Ba3Bi2O7 (I4/mmm)

The starting structure is a calculated one from the Alexandria database (agm003350204).

VASP relaxed the cell in r2SCAN, with PBE PAW potentials (O, Ba_sv_GW, Bi_d), a 520 eV cutoff, Gaussian smearing of 0.1 eV. A copy was also relaxed with the machine-learned potential MACE-MPA-0.

Computing times, on virtual CPUs of a shared Intel Xeon server
Method | k-points | One run
r2SCAN (VASP) | 8×8×8 | 3.3 min on 8 CPUs
SCAN (VASP) | 8×8×8 | 8.8 min on 4 CPUs
SCAN+rVV10 (VASP) | 8×8×8 | 7.1 min on 4 CPUs
HSE06 (VASP) | 8×8×8 | 2.5 h on 16 CPUs
MACE-MPA-0 | n/a | under 1 s on 1 CPU
One run is the wall time to compute the 12-atom cell from scratch, at fixed geometry with those k-points, plus any analysis of its bands, orbitals and charges, which differs between methods. HSE06 (VASP) takes its exact exchange from every second k-point along each axis.

A machine-learned potential finds that this structure, once disturbed, distorts and gains at least 15 meV per atom. The density of states is a broadened average over interpolated bands, and can be 20% or more from the value at the Fermi level itself.

data_Ba3Bi2O7
_symmetry_space_group_name_H-M 'I4/mmm'
_symmetry_Int_Tables_number 139
_cell_length_a 4.378
_cell_length_b 4.378
_cell_length_c 22.183
_cell_angle_alpha 90
_cell_angle_beta 90
_cell_angle_gamma 90
loop_
_atom_site_label
_atom_site_fract_x
_atom_site_fract_y
_atom_site_fract_z
O1 0 0 0.5
O2 0 0 0.3003
O3 0 0.5 0.0987
Ba1 0 0 0
Ba2 0 0 0.1861
Bi1 0 0 0.3998

Property | Method and value
Formation energy (eV/atom) | r2SCAN gives −2.165, MACE-MPA-0 gives −2.096
Volume per atom (Å³) | r2SCAN gives 17.72, MACE-MPA-0 gives 18.40
Bulk modulus (GPa) | MACE-MPA-0 gives 95
Density of states within 0.4 eV of E_F (states/eV per atom) | r2SCAN gives 0.13

It has no band gap in r2SCAN, and the states at the Fermi level are mainly O p and Bi s. It has none in HSE06 either.

At 0 K, MACE-MPA-0 finds it unstable, with imaginary vibration in a supercell of 48 atoms (down to 167i cm⁻¹).